Relaxed structures from a DFT study of Cu on Al's site in MgAl2O4 (Fd-3m)

They can include metastable forms and reference structures, such as a clean host or a free molecule. Learned potentials proposed many of the starting structures, and made any amorphous part.

A periodic cell (Al51CuMg26O104, charge +2), relaxed in r2SCAN:
182
Lattice="12.1271 4.0424 0 4.0424 0 12.1271 0 -12.1271 4.0424" pbc="T T T"
Mg 9.105 1.004 1.005
O 1.907 -2.138 1.908
O 9.999 -2.13 1.911
O 4.142 0.111 1.927
O 12.236 0.103 1.911
Al 2.021 -4.045 2.022
Al 8.085 -2.019 2.02
Al 6.068 -0.009 2.021
Al 12.126 2.02 2.019
O 3.933 -4.156 2.133
O 6.171 -1.911 2.13
O 7.973 -0.104 2.13
O 10.215 2.131 2.131
Mg 7.078 -5.05 3.023
Mg 3.032 -1.04 3.03
Mg 11.117 -1.013 3.04
O 6.169 -8.203 3.935
O 3.93 -5.959 3.936
O 12.016 -5.95 3.938
O 2.132 -4.158 3.939
O 10.211 -4.153 3.94
O 7.972 -1.91 3.931
O 6.171 -0.107 3.928
O 12.022 2.131 3.929
Al 8.086 -8.088 4.039
Al 2.021 -6.06 4.036
Al 10.1 -6.065 4.041
Al 4.044 -4.043 4.039
Al 12.113 -4.046 4.036
Al 6.066 -2.028 4.041
Al 8.09 -0.005 4.042
Al 10.11 2.018 4.04
O 1.928 0.111 4.142
O 4.143 -10.201 4.156
O 1.926 -7.984 4.154
O 9.992 -7.974 4.154
O 8.184 -6.175 4.156
O 5.956 -3.942 4.157
O 4.156 -2.138 4.157
O 12.242 -2.144 4.158
O 9.996 0.111 4.155
O 8.192 1.914 4.156
Mg 1.007 -11.12 5.049
Mg 5.09 -7.041 5.029
Mg 9.086 -3.032 5.056
Mg 5.088 0.987 5.087
Mg 13.135 1.01 5.051
O 5.93 -10.214 5.958
Al 4.038 -10.144 6.026
Al 1.985 -8.09 6.025
O 8.188 -7.973 5.956
O 1.915 -6.198 5.959
O 9.988 -6.177 5.954
O 4.157 -3.939 5.957
O 12.24 -3.941 5.97
O 5.953 -2.131 5.956
O 8.189 0.114 5.953
O 9.998 1.914 5.952
Al 10.108 -8.088 6.06
Al 8.089 -6.065 6.058
Al 6.064 -4.034 6.06
Al 4.042 -2.022 6.063
Al 12.117 -2.017 6.064
Al 2.02 -0.009 6.066
Al 10.106 0 6.063
Al 8.095 2.016 6.063
O 2.139 -9.987 6.182
O 3.931 -8.197 6.177
O 12.021 -8.193 6.176
O 6.168 -5.957 6.199
O 7.969 -4.157 6.189
O 2.131 -1.912 6.17
O 10.214 -1.915 6.174
O 3.927 -0.105 6.169
O 12.023 -0.115 6.173
Mg 7.097 -9.133 7.04
Mg 2.996 -5.03 7.04
Mg 11.093 -5.054 7.072
Mg 7.077 -1.011 7.076
O 3.931 -9.992 7.972
O 2.138 -8.197 7.974
O 10.219 -8.195 7.971
O 7.971 -5.969 7.984
O 6.156 -4.154 7.985
O 3.928 -1.905 7.97
O 12.019 -1.914 7.971
O 10.215 -0.112 7.972
Al 1.985 -10.144 8.079
Cu 4.043 -8.085 8.086
Al 12.119 -8.096 8.079
Al 6.099 -6.025 8.091
Al 8.092 -4.031 8.091
Al 10.101 -2.018 8.086
Al 4.04 0 8.087
Al 12.122 0.004 8.085
Al 14.146 2.027 8.085
O 5.946 -7.973 8.196
O 4.154 -6.179 8.198
O 12.24 -6.158 8.185
O 9.992 -3.933 8.198
O 8.189 -2.132 8.197
O 5.952 0.115 8.187
O 14.041 0.107 8.199
O 12.24 1.91 8.195
Mg 9.118 -7.073 9.097
Mg 5.053 -3.002 9.097
Mg 13.115 -2.994 9.13
Mg 9.095 1.013 9.086
O 4.154 -7.973 9.993
O 12.242 -7.97 9.98
O 5.945 -6.183 9.988
O 14.043 -6.171 9.971
O 8.19 -3.935 9.993
O 9.996 -2.132 9.995
O 4.151 0.113 9.994
O 12.239 0.103 9.997
O 14.041 1.911 9.996
Al 6.1 -8.08 10.144
Al 12.122 -6.063 10.111
Al 4.047 -6.026 10.144
Al 10.103 -4.04 10.109
Al 8.085 -2.019 10.107
Al 6.063 0.002 10.105
Al 14.144 0.01 10.106
Al 12.126 2.019 10.106
O 6.17 -9.972 10.211
O 7.972 -8.186 10.199
O 10.222 -5.95 10.214
O 3.942 -4.154 10.2
O 12.023 -4.155 10.213
O 6.177 -1.904 10.219
O 14.282 -1.913 10.212
O 7.976 -0.103 10.216
O 10.213 2.129 10.215
Mg 2.994 -9.129 11.14
Mg 11.126 -9.096 11.112
Mg 7.076 -5.05 11.12
Mg 11.107 -1.005 11.121
Mg 15.157 3.036 11.117
O 7.97 -9.984 12.011
O 6.158 -8.186 12.015
O 14.255 -8.186 12.011
O 3.941 -5.969 12.014
O 12.026 -5.953 12.013
O 10.219 -4.154 12.015
O 7.976 -1.911 12.02
O 6.177 -0.106 12.02
O 14.272 -0.115 12.01
O 12.014 2.126 12.022
Al 6.063 -10.11 12.133
Al 8.098 -8.081 12.133
Al 10.111 -6.063 12.127
Al 4.046 -4.032 12.137
Al 12.125 -4.04 12.13
Al 6.064 -2.021 12.127
Al 14.144 -2.019 12.136
Al 8.081 -0.01 12.117
Al 10.11 2.018 12.118
O 4.155 -10.212 12.233
O 9.999 -7.975 12.229
O 8.195 -6.178 12.231
O 5.949 -3.937 12.235
O 14.042 -3.925 12.234
O 4.152 -2.132 12.234
O 12.24 -2.127 12.231
O 9.982 0.115 12.243
Mg 13.133 -7.077 13.145
Mg 9.097 -3.037 13.137
Mg 5.052 -7.073 13.16
O 5.949 -10.214 14.034
O 8.195 -7.974 14.032
O 9.997 -6.177 14.038
O 12.239 -3.928 14.034
Al 10.109 -8.087 14.143
Al 8.089 -6.062 14.143
Al 4.037 -10.108 14.153
Al 14.144 -4.041 14.153
O 3.931 -8.196 14.264
O 12.014 -8.2 14.262
O 6.177 -5.956 14.263
O 14.256 -5.951 14.258
Mg 7.074 -9.098 15.136

A periodic cell (Al51CuMg26O104, charge -1, atomic moments summing to 1 μB), relaxed in r2SCAN:
182
Lattice="12.1271 4.0424 0 4.0424 0 12.1271 0 -12.1271 4.0424" pbc="T T T"
Mg 9.076 1.015 1.014
O 1.91 -2.124 1.919
O 9.995 -2.139 1.909
O 4.158 0.055 1.857
O 12.232 0.118 1.923
Al 2.019 -4.036 2.027
Al 8.086 -2.028 2.017
Al 6.059 -0.012 2.009
Al 12.121 2.025 2.03
O 3.932 -4.153 2.132
O 6.179 -1.923 2.124
O 7.973 -0.119 2.128
O 10.201 2.127 2.131
Mg 7.076 -5.053 3.033
Mg 3.034 -0.988 3.037
Mg 11.11 -1.011 3.027
O 6.166 -8.197 3.937
O 3.933 -5.953 3.933
O 12.007 -5.961 3.917
O 2.131 -4.154 3.934
O 10.212 -4.157 3.918
O 7.978 -1.918 3.927
O 6.178 -0.123 3.926
O 11.992 2.118 3.937
Al 8.076 -8.087 4.043
Al 2.019 -6.07 4.042
Al 10.101 -6.068 4.035
Al 4.043 -4.039 4.042
Al 12.122 -4.044 4.03
Al 6.063 -2.024 4.036
Al 8.078 -0.006 4.039
Al 10.088 2.015 4.04
O 4.151 -10.247 4.13
O 1.893 -7.976 4.132
O 9.989 -7.98 4.149
O 8.193 -6.178 4.149
O 5.955 -3.93 4.147
O 4.151 -2.127 4.145
O 12.233 -2.127 4.145
O 9.987 0.104 4.149
O 8.18 1.906 4.149
O 1.854 0.057 4.161
Mg 0.983 -11.149 5.025
Mg 9.11 -3.029 5.042
Mg 13.134 1.012 5.047
Mg 5.043 -7.08 5.072
Mg 5.052 0.992 5.053
O 5.95 -10.235 5.947
O 9.995 -6.179 5.946
O 4.154 -3.924 5.942
O 12.218 -3.934 5.931
O 5.955 -2.127 5.944
O 8.184 -7.977 5.951
O 1.914 -6.182 5.952
O 8.188 0.105 5.952
O 9.986 1.904 5.952
Al 4.015 -10.149 6.065
O 2.086 -10.034 6.13
O 3.895 -8.262 6.074
Al 2.016 -8.119 6.057
Al 10.093 -8.09 6.064
Al 8.08 -6.06 6.065
Al 6.074 -4.037 6.062
Al 4.04 -2.024 6.06
Al 12.134 -2.027 6.058
Al 10.103 -0.002 6.06
Al 14.135 4.032 6.06
O 11.997 -8.202 6.175
O 6.174 -5.94 6.169
O 7.992 -4.147 6.151
O 2.125 -1.921 6.178
O 10.221 -1.909 6.17
O 3.926 -0.123 6.18
O 12.017 -0.11 6.17
Mg 7.047 -9.091 7.078
Mg 11.128 -5.063 7.069
Mg 3.029 -5.04 7.071
Mg 7.074 -1.018 7.074
O 3.857 -10.276 7.899
O 2.034 -8.261 7.937
O 10.192 -8.203 7.977
O 7.996 -5.93 7.965
O 6.229 -4.1 7.959
O 3.927 -1.92 7.974
O 12.026 -1.909 7.973
O 10.219 -0.109 7.971
Al 2.022 -10.148 8.06
Cu 4.04 -8.089 8.081
Al 12.101 -8.099 8.094
Al 6.059 -6.024 8.104
Al 8.107 -4.035 8.068
Al 10.118 -2.02 8.082
Al 4.037 -0.007 8.081
Al 12.129 0.003 8.082
Al 14.142 2.019 8.086
O 6.045 -7.911 8.228
O 12.213 -6.203 8.199
O 10.014 -3.929 8.188
O 8.215 -2.124 8.185
O 5.95 0.105 8.186
O 14.028 0.118 8.197
O 12.227 1.914 8.194
O 4.225 -5.897 8.267
Mg 9.078 -7.071 9.097
Mg 5.042 -3.065 9.082
Mg 13.159 -3.04 9.086
Mg 9.095 1.005 9.095
O 12.217 -7.984 10.011
O 14.031 -6.192 9.995
O 5.991 -6.141 10.034
O 8.209 -3.931 9.988
O 10.006 -2.133 9.991
O 4.145 0.102 9.991
O 12.233 0.113 9.994
O 14.025 1.917 9.998
Al 8.073 -10.105 10.106
Al 6.062 -8.055 10.108
O 4.184 -7.91 10.089
Al 12.124 -6.072 10.1
Al 4.062 -6.024 10.101
Al 10.114 -4.043 10.101
Al 8.086 -2.031 10.092
Al 6.057 -0.013 10.094
Al 14.148 0.007 10.115
Al 12.119 2.022 10.104
O 6.166 -9.992 10.213
O 7.987 -8.199 10.235
O 10.21 -5.954 10.218
O 12.022 -4.155 10.212
O 6.168 -1.926 10.203
O 14.255 -1.897 10.216
O 7.971 -0.126 10.2
O 10.21 2.132 10.212
O 3.919 -4.099 10.27
Mg 3.036 -9.092 11.091
Mg 11.098 -9.102 11.12
Mg 7.096 -5.027 11.138
Mg 11.129 -1.019 11.11
Mg 15.155 3.025 11.115
O 7.972 -10.006 12.019
O 6.187 -8.2 12.033
O 14.253 -8.203 12.017
O 12.013 -5.956 12.017
O 3.926 -5.928 12.039
O 10.215 -4.153 12.016
O 7.973 -1.929 11.996
O 6.168 -0.127 11.998
O 14.236 -0.104 12.032
O 12.008 2.133 12.014
Al 6.059 -10.105 12.123
Al 8.084 -8.089 12.135
Al 10.104 -6.066 12.13
Al 4.029 -4.031 12.145
Al 12.129 -4.047 12.121
Al 6.059 -2.026 12.125
Al 14.153 -2.018 12.121
Al 8.091 -0.018 12.106
Al 10.095 2.013 12.127
O 4.146 -10.22 12.23
O 9.994 -7.977 12.246
O 8.198 -6.172 12.247
O 5.952 -3.925 12.249
O 14.039 -3.935 12.229
O 12.24 -2.139 12.235
O 10.009 0.099 12.219
O 4.146 -2.12 12.253
Mg 5.052 -7.071 13.126
Mg 13.132 -7.081 13.132
Mg 9.092 -3.031 13.135
O 5.949 -10.225 14.036
O 8.192 -7.978 14.048
O 9.997 -6.174 14.045
O 12.238 -3.94 14.032
Al 4.038 -10.111 14.138
Al 14.148 -4.049 14.137
O 3.929 -8.198 14.245
Al 10.1 -8.085 14.155
Al 8.084 -6.066 14.153
O 14.252 -5.961 14.248
O 12.01 -8.193 14.259
O 6.173 -5.95 14.257
Mg 7.069 -9.105 15.166

A periodic cell (Al51CuMg26O104, charge +1, atomic moments summing to 0.9 μB), relaxed in r2SCAN:
182
Lattice="12.1271 4.0424 0 4.0424 0 12.1271 0 -12.1271 4.0424" pbc="T T T"
Mg 9.103 1.004 1.006
O 1.911 -2.134 1.911
O 9.995 -2.127 1.91
O 4.144 0.119 1.924
O 12.238 0.106 1.911
Al 2.022 -4.044 2.025
Al 8.082 -2.017 2.02
Al 6.063 0.001 2.026
Al 12.127 2.018 2.019
O 3.933 -4.154 2.136
O 6.169 -1.907 2.133
O 7.971 -0.104 2.131
O 10.218 2.128 2.129
Mg 7.077 -5.05 3.028
Mg 3.029 -1.022 3.034
Mg 11.116 -1.012 3.034
O 6.174 -8.198 3.936
O 3.932 -5.957 3.939
O 12.014 -5.952 3.928
O 2.131 -4.155 3.939
O 10.209 -4.152 3.929
O 7.97 -1.909 3.932
O 6.168 -0.105 3.934
O 12.021 2.13 3.93
Al 8.089 -8.087 4.041
Al 2.02 -6.063 4.04
Al 10.103 -6.065 4.037
Al 4.043 -4.044 4.044
Al 12.114 -4.043 4.034
Al 6.063 -2.024 4.044
Al 8.087 -0.001 4.044
Al 10.109 2.017 4.041
O 9.998 -7.975 4.149
O 1.92 0.122 4.147
O 4.146 -10.209 4.151
O 1.912 -7.98 4.155
O 8.191 -6.174 4.151
O 5.955 -3.938 4.157
O 4.152 -2.135 4.156
O 12.238 -2.135 4.152
O 9.997 0.108 4.153
O 8.199 1.909 4.155
Mg 1.002 -11.121 5.045
Mg 5.079 -7.055 5.044
Mg 9.09 -3.031 5.051
Mg 5.077 1.009 5.075
Mg 13.136 1.011 5.053
O 9.997 -6.175 5.949
O 12.219 -3.936 5.946
O 5.933 -10.208 5.959
Al 4.03 -10.12 6.032
Al 1.977 -8.092 6.05
O 8.198 -7.975 5.95
O 1.905 -6.19 5.955
O 4.153 -3.94 5.961
O 5.953 -2.133 5.957
O 8.193 0.111 5.954
O 10.002 1.911 5.955
Al 10.108 -8.088 6.059
Al 8.095 -6.064 6.058
Al 6.064 -4.042 6.065
Al 4.043 -2.021 6.064
Al 12.115 -2.019 6.062
Al 2.02 0 6.063
Al 10.106 0 6.064
Al 8.097 2.018 6.065
O 2.129 -10.001 6.17
O 3.916 -8.198 6.159
O 12.018 -8.197 6.173
O 6.179 -5.959 6.191
O 7.973 -4.153 6.179
O 2.132 -1.909 6.17
O 10.211 -1.911 6.173
O 3.931 -0.102 6.167
O 12.02 -0.112 6.173
Mg 7.099 -9.118 7.053
Mg 3.008 -5.052 7.052
Mg 11.1 -5.05 7.074
Mg 7.076 -1.011 7.074
O 3.923 -9.968 7.975
O 2.038 -8.213 7.954
O 10.215 -8.201 7.971
O 7.996 -5.948 7.978
O 6.165 -4.164 7.981
O 3.933 -1.907 7.971
O 12.013 -1.909 7.973
O 10.215 -0.108 7.974
Al 1.969 -10.11 8.076
Cu 4.042 -8.085 8.085
Al 12.118 -8.093 8.082
Al 6.116 -6.06 8.094
Al 8.093 -4.034 8.088
Al 10.103 -2.016 8.086
Al 4.042 0.002 8.083
Al 12.125 0.001 8.084
Al 14.15 2.024 8.083
O 6.046 -7.957 8.216
O 4.162 -6.201 8.195
O 12.215 -6.179 8.191
O 9.996 -3.926 8.199
O 8.19 -2.13 8.198
O 5.953 0.113 8.189
O 14.044 0.105 8.194
O 12.242 1.909 8.196
Mg 9.111 -7.077 9.096
Mg 5.056 -3.02 9.094
Mg 13.114 -3.009 9.118
Mg 9.096 1.012 9.094
O 4.169 -7.971 10.011
O 12.239 -7.974 9.991
O 5.956 -6.169 9.999
O 14.032 -6.167 9.978
O 8.193 -3.929 9.997
O 9.995 -2.127 9.998
O 4.151 0.112 9.992
O 12.241 0.104 9.996
O 14.043 1.907 9.994
Al 6.107 -8.079 10.12
Al 12.116 -6.063 10.111
Al 4.055 -6.049 10.138
Al 10.103 -4.039 10.111
Al 8.085 -2.018 10.109
Al 6.062 0.002 10.103
Al 14.149 0.001 10.102
Al 12.13 2.018 10.107
O 6.18 -9.98 10.215
O 7.993 -8.191 10.223
O 10.215 -5.952 10.22
O 3.941 -4.161 10.203
O 12.013 -4.152 10.219
O 6.174 -1.908 10.217
O 14.279 -1.919 10.211
O 7.974 -0.105 10.216
O 10.217 2.128 10.218
Mg 3.006 -9.114 11.126
Mg 11.122 -9.097 11.118
Mg 7.082 -5.048 11.124
Mg 11.109 -1.003 11.121
Mg 15.16 3.033 11.114
O 7.974 -9.992 12.018
O 6.172 -8.189 12.015
O 14.257 -8.189 12.012
O 3.939 -5.96 12.019
O 12.02 -5.953 12.018
O 10.214 -4.151 12.021
O 7.975 -1.909 12.022
O 6.174 -0.108 12.017
O 14.269 -0.115 12.01
O 12.018 2.126 12.021
Al 6.065 -10.106 12.13
Al 8.097 -8.084 12.136
Al 10.109 -6.062 12.132
Al 4.047 -4.037 12.133
Al 12.122 -4.04 12.129
Al 6.064 -2.021 12.128
Al 14.145 -2.022 12.131
Al 8.08 -0.005 12.121
Al 10.11 2.022 12.123
O 4.153 -10.212 12.23
O 10.003 -7.975 12.24
O 8.197 -6.175 12.241
O 5.954 -3.934 12.239
O 14.038 -3.928 12.234
O 4.153 -2.133 12.233
O 12.237 -2.126 12.233
O 9.986 0.116 12.245
Mg 5.057 -7.075 13.148
Mg 13.135 -7.077 13.141
Mg 9.095 -3.033 13.141
O 5.951 -10.214 14.035
O 8.196 -7.975 14.04
O 9.998 -6.176 14.043
O 12.236 -3.927 14.035
Al 4.039 -10.106 14.146
Al 10.11 -8.087 14.149
Al 14.145 -4.04 14.147
Al 8.088 -6.064 14.151
O 3.931 -8.194 14.257
O 12.019 -8.2 14.261
O 6.176 -5.955 14.262
O 14.257 -5.951 14.253
Mg 7.07 -9.094 15.149

A periodic cell (Al23CuMg12O48, net moment 2 μB), relaxed in HSE06:
84
Lattice="-8.0847 -4.0424 4.0424 -4.0424 4.0424 8.0847 -4.0424 8.0847 -4.0424" pbc="T T T"
Al -4.028 6.077 -2.008
Al -6.062 8.085 -2.021
O -5.944 6.173 -1.911
O -9.984 3.938 -0.114
O -4.154 6.181 -0.101
O -5.956 7.973 -0.11
Al -2.018 2.022 0
Al -8.076 4.043 -0.006
Al -6.062 6.063 0
O -3.929 1.91 0.11
O -6.167 4.154 0.108
O -7.97 5.947 0.099
Mg -7.073 1.011 1.011
Mg -11.123 5.041 1.002
Mg -7.067 9.102 1.008
O -3.93 0.109 1.911
O -10.201 1.924 1.924
O -2.131 1.91 1.91
O -7.969 4.146 1.902
O -6.178 5.955 1.912
Al -10.091 0.012 2.033
Al -4.04 2.021 2.021
Al -6.062 4.043 2.02
Al -8.094 6.049 2.007
O -8.186 -0.11 2.137
O -5.949 2.133 2.131
O -12.239 3.938 2.141
O -4.151 3.933 2.131
O -10.006 6.16 2.118
O -8.216 7.95 2.076
Mg -5.053 -1.011 3.032
Mg -9.085 3.043 3.04
Mg -5.048 7.067 3.027
O -8.195 -1.915 3.93
O -9.988 -0.11 3.939
O -4.151 2.133 3.932
O -5.95 3.932 3.932
O -8.217 6.117 3.908
O -10.049 7.951 3.91
Al -8.083 -0.001 4.042
Al -6.062 2.02 4.042
Al -12.131 4.043 4.049
Al -4.04 4.043 4.041
Al -10.118 6.05 4.03
Cu -8.083 8.085 4.042
O -6.178 0.11 4.146
O -7.97 1.913 4.156
O -10.223 4.146 4.156
O -12.026 5.947 4.155
O -6.117 8.219 4.175
O -7.949 10.052 4.175
Mg -11.114 1.011 5.052
Mg -7.067 5.05 5.058
Mg -11.116 9.102 5.058
O -7.979 0.111 5.946
O -10.213 5.954 5.946
O -6.17 1.904 5.954
O -12.017 4.154 5.958
O -3.93 4.154 5.952
O -7.949 8.219 6.008
Al -6.074 -0.013 6.052
Al -8.082 2.02 6.064
Al -10.106 4.043 6.063
Al -12.125 6.063 6.063
Al -14.144 8.085 6.063
O -9.993 2.132 6.175
O -8.193 3.932 6.175
O -14.037 6.173 6.18
O -5.954 6.18 6.172
O -12.233 7.973 6.169
Mg -9.092 -1.01 7.073
Mg -5.057 3.035 7.068
Mg -9.098 7.067 7.076
O -8.193 2.133 7.974
O -9.993 3.933 7.974
O -12.225 6.181 7.971
Al -10.104 2.021 8.084
Al -8.083 4.043 8.086
Al -14.132 6.077 8.097
O -10.215 0.109 8.195
O -12.014 1.91 8.196
O -6.173 4.153 8.194
O -10.215 1.91 9.993
Al -12.126 2.023 10.106

A periodic cell (Al23CuMg12O48, charge -1, net moment 1 μB), relaxed in HSE06:
84
Lattice="-8.0847 -4.0424 4.0424 -4.0424 4.0424 8.0847 -4.0424 8.0847 -4.0424" pbc="T T T"
Al -4.028 6.108 -2.025
O -5.96 6.193 -1.921
O -9.951 3.98 -0.139
O -4.177 6.196 -0.094
O -5.983 7.98 -0.1
Al -2.033 2.035 -0.012
Al -8.067 4.047 -0.029
Al -6.069 6.068 -0.005
O -3.943 1.918 0.104
O -6.156 4.157 0.09
O -7.962 5.941 0.084
Mg -7.093 1.024 1.001
Mg -11.15 5.006 0.978
Mg -7.093 9.094 1.031
O -3.943 0.117 1.907
O -2.146 1.922 1.905
O -10.181 1.956 1.946
O -7.957 4.114 1.855
O -6.179 5.944 1.911
Al -10.113 0.044 2.016
Al -2.029 0.01 2.027
Al -4.048 2.026 2.016
Al -6.067 4.043 2.005
Al -8.111 6.029 2.015
O -8.233 7.915 2.041
Al -10.111 8.051 2.016
O -8.191 -0.104 2.137
O -5.951 2.13 2.127
O -4.154 3.935 2.125
O -10.042 6.138 2.086
O -12.267 3.98 2.177
Mg -5.054 -1.014 3.039
Mg -5.085 7.086 3.039
Mg -9.074 3.088 3.054
O -8.21 -1.916 3.918
O -9.99 -0.104 3.938
O -4.153 2.134 3.928
O -5.947 3.923 3.927
O -8.274 5.905 3.853
O -10.083 7.916 3.895
Al -8.091 0.005 4.037
Al -6.063 2.017 4.044
Al -4.045 4.047 4.034
Al -10.112 6.029 4.017
Cu -8.091 8.089 4.037
O -6.192 0.114 4.136
Al -12.157 4.047 4.061
O -7.971 1.925 4.156
O -10.272 4.114 4.171
O -12.043 5.942 4.166
O -6.099 8.263 4.179
O -7.907 10.274 4.221
Mg -11.127 1.024 5.035
Mg -7.08 5.039 5.047
Mg -11.096 9.093 5.035
O -7.99 0.114 5.937
O -3.938 4.171 5.936
O -10.217 5.943 5.949
O -6.17 1.904 5.958
O -12.038 4.157 5.972
O -7.948 8.264 6.033
Al -8.084 2.017 6.064
Al -10.122 4.042 6.061
Al -12.133 6.068 6.058
O -12.228 7.98 6.145
O -10.001 2.13 6.177
O -8.2 3.923 6.181
O -14.049 6.194 6.168
O -5.969 6.19 6.159
Mg -9.088 7.086 7.043
Mg -9.089 -1.014 7.073
Mg -5.058 3.055 7.069
O -8.199 2.134 7.975
O -10.003 3.935 7.974
O -12.223 6.195 7.951
Al -10.112 2.026 8.079
Al -8.094 4.047 8.083
Al -14.154 6.108 8.1
O -10.221 0.117 8.185
O -12.024 1.918 8.184
O -6.192 4.171 8.19
O -10.223 1.922 9.982
Al -10.101 0.01 10.098
Al -12.139 2.035 10.095

A periodic cell (Al23CuMg12O48, charge -2), relaxed in HSE06:
84
Lattice="-8.0847 -4.0424 4.0424 -4.0424 4.0424 8.0847 -4.0424 8.0847 -4.0424" pbc="T T T"
Al -4.008 6.087 -2.008
Al -6.067 8.085 -2.009
O -5.954 6.185 -1.92
O -9.938 3.975 -0.146
O -4.185 6.22 -0.064
O -5.993 7.978 -0.1
Al -2.024 2.029 -0.008
Al -8.058 4.048 -0.036
Al -6.069 6.068 -0.004
O -3.939 1.908 0.109
O -6.144 4.158 0.092
O -7.952 5.917 0.054
Mg -7.115 1.017 1.004
Mg -11.156 4.963 0.971
Mg -7.101 9.09 1.036
O -7.947 4.119 1.847
O -3.944 0.113 1.911
O -2.145 1.916 1.911
O -6.182 5.951 1.91
O -8.294 7.88 1.872
Al -10.11 0.052 2.018
O -10.155 1.987 1.972
Al -4.049 2.025 2.017
Al -6.068 4.05 2.001
Al -8.126 6.051 2.005
Al -10.122 8.038 2.006
O -5.953 2.133 2.121
O -4.15 3.937 2.121
O -10.064 6.105 2.064
O -8.169 -0.12 2.164
O -12.273 3.976 2.19
Mg -5.056 -1.011 3.062
Mg -9.065 3.129 3.062
Mg -5.089 7.088 3.05
O -8.296 5.891 3.831
O -10.255 7.88 3.834
O -8.206 -1.942 3.922
O -4.157 2.14 3.925
O -5.948 3.934 3.925
O -9.963 -0.12 3.959
Al -8.092 0.003 4.035
Al -6.072 2.022 4.04
Al -4.044 4.046 4.032
Al -10.123 6.05 4.002
Cu -8.12 8.151 4.011
O -6.221 0.127 4.111
Al -12.164 4.048 4.07
O -7.975 1.948 4.153
O -10.281 4.119 4.181
O -12.074 5.917 4.176
O -5.935 8.296 4.236
O -7.88 10.304 4.247
Mg -11.124 1.017 5.012
Mg -7.093 5.068 5.035
Mg -11.092 9.09 5.026
O -8.016 0.127 5.907
O -6.178 1.912 5.95
O -3.934 4.159 5.936
O -10.218 5.951 5.946
O -12.035 4.158 5.984
Al -8.088 2.022 6.056
Al -10.127 4.05 6.059
Al -12.132 6.068 6.058
O -12.228 7.978 6.134
Al -14.137 8.085 6.06
O -10.007 2.133 6.175
O -8.203 3.934 6.18
O -14.047 6.185 6.174
O -5.961 6.178 6.167
O -7.891 8.297 6.194
Mg -9.078 7.088 7.038
Mg -9.066 -1.011 7.071
Mg -5.048 3.029 7.079
O -12.192 6.219 7.943
O -8.203 2.14 7.971
O -10.007 3.937 7.977
Al -10.111 2.025 8.078
Al -8.096 4.045 8.084
Al -14.136 6.086 8.12
O -10.217 0.113 8.183
O -12.019 1.908 8.189
O -6.192 4.159 8.194
O -10.217 1.916 9.983
Al -12.136 2.028 10.104

A periodic cell (Al23CuMg12O48, charge -4), relaxed in HSE06:
84
Lattice="-8.0847 -4.0424 4.0424 -4.0424 4.0424 8.0847 -4.0424 8.0847 -4.0424" pbc="T T T"
Al -4.017 6.147 -2.006
O -5.946 6.235 -1.854
Al -6.078 8.117 -1.929
O -9.767 4.07 -0.214
Al -7.962 4.037 -0.092
Al -2.016 1.997 -0.009
O -7.875 5.854 0.022
Al -6.055 6.08 0.032
O -4.178 6.207 -0.018
O -6.049 7.978 0.022
O -3.932 1.901 0.119
O -6.07 4.137 0.113
Mg -11.227 4.762 0.898
Mg -7.097 1.001 1.023
Mg -7.192 9.107 1.211
O -8.407 7.708 1.624
O -7.906 4.082 1.829
O -3.944 0.119 1.946
O -2.136 1.944 1.938
O -6.179 5.929 1.937
O -10.125 1.948 2.002
Al -4.027 2.024 2.041
Al -6.04 4.048 2.008
O -10.105 5.929 2.014
Al -8.182 5.969 1.974
O -8.198 -0.149 2.124
O -5.934 2.132 2.115
O -4.125 3.932 2.144
O -12.34 4.062 2.355
Mg -9.092 3.165 3.034
Mg -5.114 7.08 3.087
Mg -5.016 -1.023 3.161
O -10.576 7.681 3.7
O -8.327 5.903 3.809
O -8.215 -1.958 3.907
O -9.995 -0.148 3.925
O -4.163 2.133 3.939
O -5.944 3.945 3.91
Al -10.164 5.962 3.943
Cu -8.331 8.57 3.866
Al -8.13 0.006 3.99
O -6.287 0.139 4.046
Al -6.108 2.03 4.012
O -8.031 1.966 4.086
Al -4.024 4.024 4.064
Al -12.219 4.026 4.165
O -10.301 4.078 4.22
O -5.992 8.334 4.206
O -12.122 5.834 4.26
O -7.664 10.93 4.449
Mg -10.893 9.107 4.92
Mg -11.101 0.999 5.025
Mg -7.117 5.059 5.01
O -8.084 0.148 5.823
O -6.274 1.955 5.846
O -3.913 4.145 5.94
O -10.195 5.927 5.948
Al -6.111 -0.046 6.019
Al -8.111 2.031 6.014
Al -14.057 8.114 6.049
Al -6.1 8.132 6.024
Al -10.121 4.046 6.087
O -12.015 4.131 6.064
Al -12.099 6.076 6.075
O -5.984 6.168 6.139
O -12.106 7.978 6.078
O -10.01 2.133 6.189
O -8.216 3.944 6.18
O -13.996 6.228 6.196
O -7.914 8.326 6.154
Mg -9.047 7.078 7.016
Mg -8.938 -1.012 7.115
Mg -5.002 2.833 7.144
O -8.188 2.134 7.96
O -9.982 3.932 8.001
O -12.146 6.211 7.952
Al -10.084 2.021 8.095
Al -8.062 4.024 8.1
Al -14.119 6.154 8.124
O -10.179 0.114 8.183
O -12.007 1.898 8.193
O -6.187 4.152 8.216
O -10.192 1.939 9.984
Al -12.137 1.992 10.107
